Crystal record: CdSnSTe (P1)

CdSnSTe was modelled from PbSnSTe (P21/m; itself made from PbS by substitution) by replacing Pb by Cd, then rearranging the Sn and Cd atoms into a pattern of space group P1.

We optimised the atoms and lattice with plane-wave PBEsol in GPAW. For comparison we relaxed it with the machine-learned potential PET-OMat-S.

Computing times, on virtual CPUs of a shared Intel Xeon server
Method | k-points | One run
PBEsol (GPAW) | 4×4×4 | 3.7 min on 8 CPUs
r2SCAN (VASP) | 4×4×4 | not given
HSE06 (VASP) | 2×2×2 | not given
PET-OMat-S | n/a | under 1 s on 1 CPU
One run is the wall time to compute the 16-atom cell from scratch, at fixed geometry with those k-points, plus any analysis of its bands, orbitals and charges, which differs between methods.

The relaxed crystal lies within 0.1 Å of the higher symmetry Cm. In a test of crystals so near a higher symmetry, about one in twenty had stopped over 1 meV per atom short of its minimum. The formation energy's elemental references include the S8 molecule.

Triclinic, P1 (No. 1), with a = 8.226 Å, b = 8.227 Å, c = 8.249 Å, α = 60.7°, β = 60.7°, γ = 60.6°
S (0.765, 0.251, 0.490), (0.741, 0.741, 0.028), (0.245, 0.245, 0.020), (0.250, 0.766, 0.491)
Sn (0.011, 0.011, 0.261), (0.007, 0.506, 0.760), (0.492, 0.492, 0.740), (0.506, 0.007, 0.760)
Cd (0.999, 0.998, 0.735), (0.987, 0.490, 0.240), (0.490, 0.987, 0.240), (0.513, 0.510, 0.251)
Te (0.243, 0.746, 0.001), (0.257, 0.257, 0.488), (0.747, 0.243, 0.000), (0.749, 0.750, 0.496)

Cd has 3 S at 2.69 to 3.03 and 3 Te at 2.98 to 3.05 Å; Sn has 3 S at 2.74 to 2.95 and 3 Te at 3.01 to 3.08 Å.

Formation energy (eV/atom): PBEsol gives −0.351, PET-OMat-S gives −0.350
Volume per atom (Å³): PBEsol gives 25.05, PET-OMat-S gives 27.90
Bulk modulus (GPa): PET-OMat-S gives 19

It has no band gap in PBEsol.

At 0 K, PET-OMat-S finds no imaginary vibration at the zone centre. In PBEsol another ordering, of space group P21/m, lies 2 meV/atom lower.